Relaxed structures: Fe3Pt

In Fe3Pt, every Fe atom was replaced by Ni, Pd or W. Each began in the structure of Fe3Pt, and the atoms and the lattice relaxed within its symmetry.

W3Pt (Pm-3m), relaxed in PBE (VASP):
{"group": "Pm-3m", "cell": {"a": 3.989}, "sites": [["Pt", "1b", 0.5, 0.5, 0.5], ["W", "3d", 0, 0, 0.5]]}

Pd3Pt (Pm-3m), held on the lattice of Fe3Pt, relaxed in PBE (VASP):
{"group": "Pm-3m", "cell": {"a": 3.735}, "sites": [["Pd", "3d", 0, 0, 0.5], ["Pt", "1b", 0.5, 0.5, 0.5]]}
